Computed properties of Hf3RuGa2 (P4/mmm)

This crystal was modelled from Hf3RuZn2 (P4/mmm) by replacing Zn by Ga.

r2SCAN: meta-GGA DFT, gave the structure
PBEsol: plane-wave DFT, relaxed for itself

Computing times, on virtual CPUs of a shared AMD EPYC server
Method | k-points | One run
r2SCAN | 11×11×4 | 42 s on 1 CPU
PBEsol | 11×11×4 | 32 s on 1 CPU
HSE06 | 9×9×3 | 38 s on 4 CPUs
HISS+SOC | 9×9×3 | 79 s on 16 CPUs
PBEsol+DMFT (w2dynamics) | 12×12×4 | not given
One run is the wall time to compute the 6-atom cell from scratch, at fixed geometry with those k-points, plus any analysis of its bands, orbitals and charges, which differs between methods. DMFT's k-points and times are for primitive cells, which can have fewer atoms, and one run covers its bands and all the iterations of its loop.

A machine-learned potential finds that this structure, once disturbed, distorts and gains at least 16 meV per atom. The plasma energy is the unscreened one, from the bands' slopes on the Fermi surface, which was sampled on a fine grid of its own, and not on the k-mesh. It is not the plasmon's energy, which is shifted by transitions between bands. Among metals that have been measured, Drude fits to optical data mostly come within 10% of such values for simple and noble metals. They are up to about 40% lower for transition metals and their compounds, and lower still for strongly correlated ones. The mean over directions is a root mean square. Spin-orbit coupling can matter with Hf: in tests on metals with 5d elements, it lowered the plasma energy by 5% typically and 17% at most. The product ρλ of resistivity and mean free path follows from the Fermi surface alone, which was sampled on a fine grid of its own, and not on the k-mesh. It assumes one mean free path λ for all electrons, and gives neither ρ nor λ by itself. The smaller it is, the less resistivity a thin film's or wire's surfaces add. As a guide to real films it is rough: among metals that have been measured, fits to resistivity against thickness match it for some, and are larger for most, at times tenfold. The mean over directions is a harmonic one. Spin-orbit coupling can matter with Hf: in tests on W and Pt, it raised ρλ by 10 to 25%.

Formation energy (eV/atom): r2SCAN gives −0.480, PBEsol gives −0.463
Volume per atom (Å³): r2SCAN gives 17.72, PBEsol gives 17.37
Drude plasma energy (mean over directions), in eV: r2SCAN gives 3.88, PBEsol gives 4.02
Resistivity times mean free path, ρλ (mean over directions), in 10⁻¹⁶ Ω m²: r2SCAN gives 14.1, PBEsol gives 12.7

It has no band gap in r2SCAN, and the states at the Fermi level are mainly Hf d and Ru d. It has none in HSE06 or HISS+SOC either. Dynamical mean-field theory (PBEsol+DMFT in w2dynamics; U = 4.7 eV and J = 0.62 eV on Ru d) describes the paramagnet at 600 K. Such results depend on U and J. The paramagnet is a Fermi liquid. It has a mass enhancement of 1.1 and no large unscreened d moment.

At 0 K, PBEsol finds it unstable against strain.

{"space_group": "P4/mmm (No. 123)", "abc_angstrom": [3.422, 3.422, 9.078], "angles": [90, 90, 90], "sites": [["Ga", "2h", 0.5, 0.5, 0.1761], ["Ru", "1d", 0.5, 0.5, 0.5], ["Hf", "1a", 0, 0, 0], ["Hf", "2g", 0, 0, 0.3374]]}